Relaxed structures: Bi2Sb2S3Te3

A uniaxial stress strained Bi2Sb2S3Te3 along [010]. Positive strain is tensile. Indices refer to the conventional cell of the ordered crystal (Cm). The atoms and the rest of the lattice relaxed, so that the only stress is the imposed one.

Bi2Sb2S3Te3 (Cm), -1.5% uniaxial strain along [010], relaxed in PBE+D3(BJ) (VASP):
{"group": "Cm", "cell": {"a": 19.511, "b": 4.079, "c": 7.195, "beta": 95.75}, "sites": [["Bi", "2a", 0.092, 0.5, 0.174], ["Bi", "2a", 0.1049, 0, 0.711], ["S", "2a", 0.1778, 0.5, 0.8899], ["S", "2a", 0.3281, 0, 0.1109], ["S", "2a", 0.4956, 0.5, 0.0008], ["Sb", "2a", 0.3984, 0.5, 0.287], ["Sb", "2a", 0.4036, 0, 0.8277], ["Te", "2a", 0.1878, 0, 0.3767], ["Te", "2a", 0.315, 0.5, 0.622], ["Te", "2a", 0.4968, 0, 0.5]]}

Bi2Sb2S3Te3 (Cm), -0.75% uniaxial strain along [010], relaxed in PBE+D3(BJ) (VASP):
{"group": "Cm", "cell": {"a": 19.462, "b": 4.11, "c": 7.182, "beta": 96.02}, "sites": [["Bi", "2a", 0.0921, 0.5, 0.1738], ["Bi", "2a", 0.1049, 0, 0.7113], ["S", "2a", 0.1777, 0.5, 0.8897], ["S", "2a", 0.3281, 0, 0.1109], ["S", "2a", 0.4957, 0.5, 0.0009], ["Sb", "2a", 0.3985, 0.5, 0.2867], ["Sb", "2a", 0.4035, 0, 0.828], ["Te", "2a", 0.1878, 0, 0.3769], ["Te", "2a", 0.315, 0.5, 0.6218], ["Te", "2a", 0.4968, 0, 0.4999]]}

Bi2Sb2S3Te3 (Cm), +0.75% uniaxial strain along [010], relaxed in PBE+D3(BJ) (VASP):
{"group": "Cm", "cell": {"a": 19.362, "b": 4.172, "c": 7.156, "beta": 96.56}, "sites": [["Bi", "2a", 0.0922, 0.5, 0.1733], ["Bi", "2a", 0.1049, 0, 0.7119], ["S", "2a", 0.1777, 0.5, 0.8895], ["S", "2a", 0.3281, 0, 0.1108], ["S", "2a", 0.4958, 0.5, 0.0012], ["Sb", "2a", 0.3986, 0.5, 0.2861], ["Sb", "2a", 0.4032, 0, 0.8285], ["Te", "2a", 0.1878, 0, 0.3772], ["Te", "2a", 0.315, 0.5, 0.6215], ["Te", "2a", 0.4968, 0, 0.4999]]}

Bi2Sb2S3Te3 (Cm), +1.5% uniaxial strain along [010], relaxed in PBE+D3(BJ) (VASP):
{"group": "Cm", "cell": {"a": 19.308, "b": 4.204, "c": 7.143, "beta": 96.83}, "sites": [["Bi", "2a", 0.0923, 0.5, 0.1732], ["Bi", "2a", 0.1049, 0, 0.7124], ["S", "2a", 0.1777, 0.5, 0.8895], ["S", "2a", 0.328, 0, 0.1107], ["S", "2a", 0.4958, 0.5, 0.0013], ["Sb", "2a", 0.3986, 0.5, 0.2858], ["Sb", "2a", 0.403, 0, 0.8287], ["Te", "2a", 0.1878, 0, 0.3775], ["Te", "2a", 0.3149, 0.5, 0.6211], ["Te", "2a", 0.4968, 0, 0.4998]]}

Bi2Sb2S3Te3 (Cm), +1.5% uniaxial strain along [010], other dimensions held, relaxed in PBE+D3(BJ) (VASP):
{"group": "Cm", "cell": {"a": 19.411, "b": 4.204, "c": 7.169, "beta": 96.29}, "sites": [["Bi", "2a", 0.0923, 0.5, 0.1727], ["Bi", "2a", 0.104, 0, 0.7105], ["S", "2a", 0.1761, 0.5, 0.886], ["S", "2a", 0.3294, 0, 0.1137], ["S", "2a", 0.496, 0.5, 0.0017], ["Sb", "2a", 0.3994, 0.5, 0.2872], ["Sb", "2a", 0.4032, 0, 0.8295], ["Te", "2a", 0.1872, 0, 0.3758], ["Te", "2a", 0.3157, 0.5, 0.6234], ["Te", "2a", 0.4968, 0, 0.4996]]}
